Relaxed structures: Mg2GeSiN4

In Mg2GeSiN4, one Si atom in 4 was replaced by Ga, Sb or Bi. All runs used one cell of 32 atoms, in which the atoms and the lattice relaxed.

Ga substituting for Si in Mg2GeSiN4 (Pc), 1 in 4, spin-polarized, relaxed in PBE (VASP):
32
Lattice="-5.4901 -5.1582 -0.0017 -5.487 5.1486 0.0087 0.0057 5.1467 -6.5961" pbc="T T T"
N -4.904 7.267 -5.972
N -4.763 2.016 -5.862
Mg -4.999 -0.079 -5.796
Si -8.67 2.548 -5.791
Si -3.098 2.559 -5.768
Mg -4.99 5.123 -5.774
N -8.562 4.309 -5.646
N -3.068 4.319 -5.633
N -7.973 1.86 -4.321
N -2.426 1.858 -4.293
Mg -5.953 2.494 -4.175
Mg -5.926 7.696 -4.161
Ge -7.831 5.125 -4.135
Ge -2.351 5.147 -4.129
N -6.027 -0.495 -4.015
N -6.03 4.598 -4.037
N -3.294 -0.503 -2.59
N -3.27 4.622 -2.57
Ge -5.103 0.031 -2.452
Ge -5.092 5.116 -2.482
N -10.64 1.807 -2.394
Mg -8.684 2.52 -2.439
Mg -3.224 2.505 -2.435
N -5.241 1.908 -2.289
N -5.826 -0.678 -0.922
N -5.83 4.342 -0.95
Ga -5.912 -2.606 -0.799
Mg -2.284 -0.07 -0.809
Mg -7.764 -0.03 -0.793
Si -5.894 2.581 -0.798
N -2.3 2.032 -0.607
N -7.61 2.109 -0.59

Sb substituting for Si in Mg2GeSiN4 (Pc), 1 in 4, relaxed in PBE (VASP):
32
Lattice="-5.5788 -5.2028 -0.0066 -5.5637 5.1804 -0.0397 -0.0204 5.2128 -6.6187" pbc="T T T"
N -5.032 7.4 -6.005
Si -8.867 2.578 -5.863
N -4.731 1.926 -5.788
Mg -10.622 5.029 -5.826
Mg -5.059 5.255 -5.796
Si -3.106 2.582 -5.748
N -8.661 4.333 -5.736
N -3.154 4.346 -5.647
N -8.114 1.872 -4.416
N -2.409 1.877 -4.297
Mg -6.069 2.528 -4.209
Ge -7.94 5.166 -4.211
Ge -2.4 5.2 -4.174
Mg -6.039 7.783 -4.191
N -6.125 4.643 -4.084
N -6.159 -0.488 -4.03
N -3.381 -0.528 -2.651
N -3.33 4.689 -2.605
Ge -5.174 0.077 -2.519
N -10.773 1.831 -2.451
Mg -8.801 2.537 -2.525
Mg -3.34 2.558 -2.525
Ge -5.165 5.145 -2.534
N -5.345 1.952 -2.341
N -5.927 4.398 -0.995
N -5.901 -0.59 -0.948
Mg -2.371 -0.15 -0.84
Mg -7.889 0.029 -0.841
Si -5.985 2.624 -0.838
Sb -6.053 -2.639 -0.686
N -2.543 1.942 -0.716
N -7.707 2.154 -0.645

Bi substituting for Si in Mg2GeSiN4 (Pc), 1 in 4, spin-polarized, relaxed in PBE (VASP):
32
Lattice="-5.5876 -5.2193 -0.004 -5.5793 5.2041 -0.023 -0.0122 5.2239 -6.6387" pbc="T T T"
N -5.057 7.451 -6
Si -8.895 2.586 -5.857
Mg -10.634 5.034 -5.812
Mg -5.061 5.297 -5.788
N -4.721 1.905 -5.712
Si -3.109 2.588 -5.74
N -8.665 4.342 -5.74
N -3.157 4.354 -5.644
N -8.105 1.873 -4.429
N -2.393 1.871 -4.3
Mg -6.073 2.525 -4.194
Ge -7.95 5.181 -4.208
Ge -2.398 5.212 -4.173
Mg -6.051 7.824 -4.202
N -6.143 4.627 -4.096
N -6.165 -0.489 -4.023
N -3.392 -0.52 -2.661
N -10.708 1.789 -2.569
N -3.319 4.672 -2.606
Ge -5.157 5.137 -2.559
Ge -5.187 0.102 -2.512
Mg -8.792 2.564 -2.546
Mg -3.35 2.55 -2.524
N -5.363 1.979 -2.328
N -5.938 4.432 -0.993
N -5.918 -0.481 -0.924
Mg -2.389 -0.174 -0.832
Mg -7.919 0.059 -0.829
Si -6.008 2.65 -0.822
Bi -6.052 -2.665 -0.738
N -2.634 1.91 -0.688
N -7.743 2.193 -0.623
